Relaxed structures: In3P2As

One point defect at a time was put into In3P2As: P vacancy (site 1 of 3); In-on-As antisite. The perfect cell has 24 atoms. Its lattice was held, and the atoms relaxed.

A neutral P vacancy (site 1 of 3) in In3P2As (Pmm2), 24-atom cell, spin-polarized, relaxed in r2SCAN (VASP):
{"group": "Amm2", "cell": {"a": 12.677, "b": 8.448, "c": 11.932}, "sites": [["As", "8f", 0.162, 0.246, 0.3739], ["In", "2b", 0.5, 0, 0.5025], ["In", "2b", 0.5, 0, 0.9989], ["In", "4c", 0.1512, 0, 0.5176], ["In", "4c", 0.1669, 0, 0.0005], ["In", "4d", 0, 0.2369, 0.7306], ["In", "8f", 0.3361, 0.2467, 0.2504], ["P", "2a", 0, 0, 0.1211], ["P", "4c", 0.3308, 0, 0.6282], ["P", "4c", 0.3346, 0, 0.1238], ["P", "4e", 0.5, 0.2485, 0.3767]]}

A neutral P vacancy (site 1 of 3) in In3P2As (Pmm2), 24-atom cell, spin-polarized, relaxed in PBEsol (VASP):
{"group": "Amm2", "cell": {"a": 12.631, "b": 8.417, "c": 11.868}, "sites": [["As", "8f", 0.1614, 0.2445, 0.3736], ["In", "2b", 0.5, 0, 0.5034], ["In", "2b", 0.5, 0, 0.9987], ["In", "4c", 0.1491, 0, 0.5202], ["In", "4c", 0.167, 0, 0.9994], ["In", "4d", 0, 0.2361, 0.7292], ["In", "8f", 0.3362, 0.2462, 0.2504], ["P", "2a", 0, 0, 0.1202], ["P", "4c", 0.3304, 0, 0.6286], ["P", "4c", 0.3346, 0, 0.1234], ["P", "4e", 0.5, 0.2481, 0.3771]]}

A neutral In-on-As antisite in In3P2As (Pmm2), 24-atom cell, spin-polarized, relaxed in r2SCAN (VASP):
24
Lattice="-4.2239 0 -5.9659 4.2239 0 -5.9659 0 -12.6772 0" pbc="T T T"
In 0.009 -6.318 -11.886
In -2.112 -8.376 -8.931
In 2.112 -8.26 -8.864
In -2.112 -4.289 -8.918
In 2.112 -4.29 -8.869
In 2.112 -0.122 -8.859
In -2.112 -0.013 -8.934
P -0.008 -8.361 -7.458
P -0.009 -4.264 -7.451
P -0.011 -0.055 -7.465
In 0.043 -10.55 -6.134
In -0.009 -2.151 -6.011
In -0.009 -6.318 -5.92
As 2.112 -10.536 -4.49
P -2.112 -6.278 -4.476
P 2.112 -6.328 -4.484
As -2.112 -2.195 -4.47
As 2.112 -2.153 -4.482
In -2.112 -10.535 -4.425
P 0.008 -8.361 -1.492
P 0.009 -4.264 -1.485
P 0.011 -0.055 -1.5
In -0.043 -10.55 -0.168
In 0.009 -2.151 -0.045

A neutral In-on-As antisite in In3P2As (Pmm2), 24-atom cell, spin-polarized, relaxed in PBEsol (VASP):
24
Lattice="-4.2086 0 -5.9339 4.2086 0 -5.9339 0 -12.6308 0" pbc="T T T"
In 0.01 -6.294 -11.822
In -2.104 -8.344 -8.888
In -2.104 -4.277 -8.874
In -2.104 -0.011 -8.892
In 2.104 -8.227 -8.805
In 2.104 -4.279 -8.816
In 2.104 -0.121 -8.797
P -0.013 -8.329 -7.418
P -0.012 -4.251 -7.413
P -0.017 -0.053 -7.425
In 0.031 -10.51 -6.103
In -0.012 -2.144 -5.983
In -0.01 -6.294 -5.888
As 2.104 -10.495 -4.474
P -2.104 -6.258 -4.451
P 2.104 -6.305 -4.467
As 2.104 -2.147 -4.464
In -2.104 -10.496 -4.386
As -2.104 -2.185 -4.441
P 0.013 -8.329 -1.484
P 0.012 -4.251 -1.479
P 0.017 -0.053 -1.491
In -0.031 -10.51 -0.169
In 0.012 -2.144 -0.049
